Relaxed structures: InSbO3

Hydrostatic pressure was applied to InSbO3. The atoms and the lattice relaxed at each pressure.

InSbO3 (R3m), relaxed in AM05 (Quantum ESPRESSO):
{"group": "R3m", "cell": {"a": 5.949, "c": 7.748}, "sites": [["In", "3a", 0, 0, 0.0028], ["O", "9b", 0.1845, 0.369, 0.8896], ["Sb", "3a", 0, 0, 0.3914]]}

InSbO3 (R3m), relaxed in MS-B86bl (VASP):
{"group": "R3m", "cell": {"a": 6.005, "c": 7.897}, "sites": [["In", "3a", 0, 0, 0.0047], ["O", "9b", 0.1847, 0.3694, 0.8905], ["Sb", "3a", 0, 0, 0.3866]]}

InSbO3 (R3m), relaxed in LDA (CP2K):
{"group": "R3m", "cell": {"a": 5.912, "c": 7.593}, "sites": [["In", "3a", 0, 0, 0.0008], ["O", "9b", 0.1851, 0.3702, 0.8879], ["Sb", "3a", 0, 0, 0.3982]]}

InSbO3 (R3m), at 1.5 GPa, relaxed in r2SCAN (our DFT code):
{"group": "R3m", "cell": {"a": 5.941, "c": 7.603}, "sites": [["In", "3a", 0, 0, 0.9999], ["O", "9b", 0.1855, 0.3711, 0.8899], ["Sb", "3a", 0, 0, 0.3933]]}

InSbO3 (R3m), at 1.5 GPa, relaxed in PBEsol (our DFT code):
{"group": "R3m", "cell": {"a": 5.921, "c": 7.606}, "sites": [["In", "3a", 0, 0, 0.0006], ["O", "9b", 0.1853, 0.3706, 0.889], ["Sb", "3a", 0, 0, 0.3954]]}

InSbO3 (R3m), at 1.5 GPa, relaxed in AM05 (Quantum ESPRESSO):
{"group": "R3m", "cell": {"a": 5.926, "c": 7.652}, "sites": [["In", "3a", 0, 0, 0.0018], ["O", "9b", 0.1847, 0.3695, 0.8889], ["Sb", "3a", 0, 0, 0.3942]]}

InSbO3 (R3m), at 1.5 GPa, relaxed in MS-B86bl (VASP):
{"group": "R3m", "cell": {"a": 5.98, "c": 7.794}, "sites": [["In", "3a", 0, 0, 0.0037], ["O", "9b", 0.1849, 0.3698, 0.8899], ["Sb", "3a", 0, 0, 0.3894]]}

InSbO3 (R3m), at 1.5 GPa, relaxed in r2SCAN+rVV10 (our DFT code):
{"group": "R3m", "cell": {"a": 5.928, "c": 7.516}, "sites": [["In", "3a", 0, 0, 0.9985], ["O", "9b", 0.1858, 0.3717, 0.8894], ["Sb", "3a", 0, 0, 0.3961]]}

InSbO3 (R3m), at 1.5 GPa, relaxed in LDA (CP2K):
{"group": "R3m", "cell": {"a": 5.892, "c": 7.508}, "sites": [["In", "3a", 0, 0, 0.9997], ["O", "9b", 0.1853, 0.3707, 0.8874], ["Sb", "3a", 0, 0, 0.4009]]}

InSbO3 (R3m), at 3 GPa, relaxed in r2SCAN (our DFT code):
{"group": "R3m", "cell": {"a": 5.923, "c": 7.517}, "sites": [["In", "3a", 0, 0, 0.9987], ["O", "9b", 0.1858, 0.3716, 0.8894], ["Sb", "3a", 0, 0, 0.3958]]}

InSbO3 (R3m), at 3 GPa, relaxed in PBEsol (our DFT code):
{"group": "R3m", "cell": {"a": 5.902, "c": 7.517}, "sites": [["In", "3a", 0, 0, 0.9993], ["O", "9b", 0.1856, 0.3711, 0.8885], ["Sb", "3a", 0, 0, 0.3981]]}

InSbO3 (R3m), at 3 GPa, relaxed in AM05 (Quantum ESPRESSO):
{"group": "R3m", "cell": {"a": 5.905, "c": 7.563}, "sites": [["In", "3a", 0, 0, 0.0006], ["O", "9b", 0.185, 0.37, 0.8884], ["Sb", "3a", 0, 0, 0.3969]]}

InSbO3 (R3m), at 3 GPa, relaxed in MS-B86bl (VASP):
{"group": "R3m", "cell": {"a": 5.957, "c": 7.707}, "sites": [["In", "3a", 0, 0, 0.0029], ["O", "9b", 0.1851, 0.3702, 0.8893], ["Sb", "3a", 0, 0, 0.3919]]}

InSbO3 (R3m), at 3 GPa, relaxed in r2SCAN+rVV10 (our DFT code):
{"group": "R3m", "cell": {"a": 5.911, "c": 7.432}, "sites": [["In", "3a", 0, 0, 0.9972], ["O", "9b", 0.1861, 0.3722, 0.889], ["Sb", "3a", 0, 0, 0.3986]]}

InSbO3 (R3m), at 3 GPa, relaxed in LDA (CP2K):
{"group": "R3m", "cell": {"a": 5.875, "c": 7.431}, "sites": [["In", "3a", 0, 0, 0.9985], ["O", "9b", 0.1855, 0.3711, 0.887], ["Sb", "3a", 0, 0, 0.4034]]}

InSbO3 (R3m), at 4.5 GPa, relaxed in r2SCAN (our DFT code):
{"group": "R3m", "cell": {"a": 5.907, "c": 7.436}, "sites": [["In", "3a", 0, 0, 0.9975], ["O", "9b", 0.186, 0.3721, 0.889], ["Sb", "3a", 0, 0, 0.3983]]}

InSbO3 (R3m), at 4.5 GPa, relaxed in PBEsol (our DFT code):
{"group": "R3m", "cell": {"a": 5.884, "c": 7.432}, "sites": [["In", "3a", 0, 0, 0.998], ["O", "9b", 0.1858, 0.3717, 0.888], ["Sb", "3a", 0, 0, 0.4007]]}

InSbO3 (R3m), at 4.5 GPa, relaxed in AM05 (Quantum ESPRESSO):
{"group": "R3m", "cell": {"a": 5.887, "c": 7.478}, "sites": [["In", "3a", 0, 0, 0.9994], ["O", "9b", 0.1852, 0.3705, 0.8879], ["Sb", "3a", 0, 0, 0.3996]]}

InSbO3 (R3m), at 4.5 GPa, relaxed in MS-B86bl (VASP):
{"group": "R3m", "cell": {"a": 5.936, "c": 7.618}, "sites": [["In", "3a", 0, 0, 0.0017], ["O", "9b", 0.1853, 0.3707, 0.8888], ["Sb", "3a", 0, 0, 0.3946]]}

InSbO3 (R3m), at 4.5 GPa, relaxed in r2SCAN+rVV10 (our DFT code):
{"group": "R3m", "cell": {"a": 5.896, "c": 7.353}, "sites": [["In", "3a", 0, 0, 0.9959], ["O", "9b", 0.1863, 0.3727, 0.8886], ["Sb", "3a", 0, 0, 0.401]]}

InSbO3 (R3m), at 4.5 GPa, relaxed in LDA (CP2K):
{"group": "R3m", "cell": {"a": 5.859, "c": 7.355}, "sites": [["In", "3a", 0, 0, 0.9972], ["O", "9b", 0.1858, 0.3716, 0.8866], ["Sb", "3a", 0, 0, 0.4058]]}

InSbO3 (R3m), at 6 GPa, relaxed in r2SCAN (our DFT code):
{"group": "R3m", "cell": {"a": 5.893, "c": 7.358}, "sites": [["In", "3a", 0, 0, 0.9961], ["O", "9b", 0.1863, 0.3726, 0.8887], ["Sb", "3a", 0, 0, 0.4007]]}

InSbO3 (R3m), at 6 GPa, relaxed in PBEsol (our DFT code):
{"group": "R3m", "cell": {"a": 5.87, "c": 7.35}, "sites": [["In", "3a", 0, 0, 0.9965], ["O", "9b", 0.1861, 0.3723, 0.8876], ["Sb", "3a", 0, 0, 0.4034]]}

InSbO3 (R3m), at 6 GPa, relaxed in AM05 (Quantum ESPRESSO):
{"group": "R3m", "cell": {"a": 5.87, "c": 7.397}, "sites": [["In", "3a", 0, 0, 0.9981], ["O", "9b", 0.1855, 0.371, 0.8875], ["Sb", "3a", 0, 0, 0.4021]]}

InSbO3 (R3m), at 6 GPa, relaxed in MS-B86bl (VASP):
{"group": "R3m", "cell": {"a": 5.924, "c": 7.502}, "sites": [["In", "3a", 0, 0, 0.9991], ["O", "9b", 0.1859, 0.3717, 0.8885], ["Sb", "3a", 0, 0, 0.3981]]}

InSbO3 (R3m), at 6 GPa, relaxed in r2SCAN+rVV10 (our DFT code):
{"group": "R3m", "cell": {"a": 5.883, "c": 7.275}, "sites": [["In", "3a", 0, 0, 0.9944], ["O", "9b", 0.1866, 0.3732, 0.8883], ["Sb", "3a", 0, 0, 0.4034]]}

InSbO3 (R3m), at 6 GPa, relaxed in LDA (CP2K):
{"group": "R3m", "cell": {"a": 5.846, "c": 7.281}, "sites": [["In", "3a", 0, 0, 0.9958], ["O", "9b", 0.1861, 0.3722, 0.8862], ["Sb", "3a", 0, 0, 0.4082]]}
